Relaxed structures: HfZrCuAgSn4

In HfZrCuAgSn4, every Ag atom was replaced by Li, Ni, Zn or Au. Each began in the structure of HfZrCuAgSn4, and the atoms and the lattice relaxed within its symmetry.

HfZrCuAgSn4 (Pmm2), relaxed in r2SCAN (VASP):
{"group": "Pmm2", "cell": {"a": 4.153, "b": 4.162, "c": 9.572}, "sites": [["Ag", "1b", 0, 0.5, 0.2454], ["Cu", "1c", 0.5, 0, 0.2432], ["Hf", "1a", 0, 0, 0.9898], ["Sn", "1a", 0, 0, 0.4324], ["Sn", "1b", 0, 0.5, 0.7494], ["Sn", "1c", 0.5, 0, 0.7493], ["Sn", "1d", 0.5, 0.5, 0.058], ["Zr", "1d", 0.5, 0.5, 0.5072]]}

HfZrCuAgSn4 (Pmm2), relaxed in PBEsol (VASP):
{"group": "Pmm2", "cell": {"a": 4.133, "b": 4.14, "c": 9.408}, "sites": [["Ag", "1b", 0, 0.5, 0.2456], ["Cu", "1c", 0.5, 0, 0.2439], ["Hf", "1a", 0, 0, 0.9914], ["Sn", "1a", 0, 0, 0.4348], ["Sn", "1b", 0, 0.5, 0.7488], ["Sn", "1c", 0.5, 0, 0.7486], ["Sn", "1d", 0.5, 0.5, 0.0564], ["Zr", "1d", 0.5, 0.5, 0.5051]]}

HfZrLiCuSn4 (Pmm2), relaxed in PBEsol (VASP):
{"group": "Pmm2", "cell": {"a": 4.116, "b": 4.136, "c": 9.227}, "sites": [["Cu", "1c", 0.5, 0, 0.2437], ["Hf", "1a", 0, 0, 0.9961], ["Li", "1b", 0, 0.5, 0.2461], ["Sn", "1a", 0, 0, 0.4214], ["Sn", "1b", 0, 0.5, 0.7486], ["Sn", "1c", 0.5, 0, 0.7486], ["Sn", "1d", 0.5, 0.5, 0.0699], ["Zr", "1d", 0.5, 0.5, 0.5003]]}

HfZrCuNiSn4 (Pmm2), relaxed in PBEsol (VASP):
{"group": "Pmm2", "cell": {"a": 4.157, "b": 4.195, "c": 8.792}, "sites": [["Cu", "1b", 0, 0.5, 0.7542], ["Hf", "1a", 0, 0, 0.9848], ["Ni", "1c", 0.5, 0, 0.7596], ["Sn", "1a", 0, 0, 0.5832], ["Sn", "1b", 0, 0.5, 0.2502], ["Sn", "1c", 0.5, 0, 0.2511], ["Sn", "1d", 0.5, 0.5, 0.9267], ["Zr", "1d", 0.5, 0.5, 0.5157]]}

HfZrZnCuSn4 (Pmm2), relaxed in PBEsol (VASP):
{"group": "Pmm2", "cell": {"a": 4.105, "b": 4.113, "c": 9.347}, "sites": [["Cu", "1c", 0.5, 0, 0.2444], ["Hf", "1a", 0, 0, 0.9923], ["Sn", "1a", 0, 0, 0.4314], ["Sn", "1b", 0, 0.5, 0.7488], ["Sn", "1c", 0.5, 0, 0.7485], ["Sn", "1d", 0.5, 0.5, 0.0596], ["Zn", "1b", 0, 0.5, 0.2459], ["Zr", "1d", 0.5, 0.5, 0.5037]]}

HfZrCuAuSn4 (Pmm2), relaxed in PBEsol (VASP):
{"group": "Pmm2", "cell": {"a": 4.149, "b": 4.149, "c": 9.347}, "sites": [["Au", "1c", 0.5, 0, 0.755], ["Cu", "1b", 0, 0.5, 0.7558], ["Hf", "1a", 0, 0, 0.0059], ["Sn", "1a", 0, 0, 0.5633], ["Sn", "1b", 0, 0.5, 0.2514], ["Sn", "1c", 0.5, 0, 0.251], ["Sn", "1d", 0.5, 0.5, 0.9459], ["Zr", "1d", 0.5, 0.5, 0.497]]}

HfZrCuNiSn4 (Pmm2), held on the lattice of HfZrCuAgSn4, relaxed in r2SCAN (VASP):
{"group": "Pmm2", "cell": {"a": 4.153, "b": 4.162, "c": 9.571}, "sites": [["Cu", "1c", 0.5, 0, 0.2434], ["Hf", "1a", 0, 0, 0.006], ["Ni", "1b", 0, 0.5, 0.2407], ["Sn", "1a", 0, 0, 0.4075], ["Sn", "1b", 0, 0.5, 0.7508], ["Sn", "1c", 0.5, 0, 0.7508], ["Sn", "1d", 0.5, 0.5, 0.0802], ["Zr", "1d", 0.5, 0.5, 0.4951]]}

HfZrCuNiSn4 (Pmm2), held on the lattice of HfZrCuAgSn4, relaxed in PBEsol (VASP):
{"group": "Pmm2", "cell": {"a": 4.133, "b": 4.141, "c": 9.407}, "sites": [["Cu", "1c", 0.5, 0, 0.2443], ["Hf", "1a", 0, 0, 0.0073], ["Ni", "1b", 0, 0.5, 0.2417], ["Sn", "1a", 0, 0, 0.4119], ["Sn", "1b", 0, 0.5, 0.7499], ["Sn", "1c", 0.5, 0, 0.7498], ["Sn", "1d", 0.5, 0.5, 0.0772], ["Zr", "1d", 0.5, 0.5, 0.4927]]}
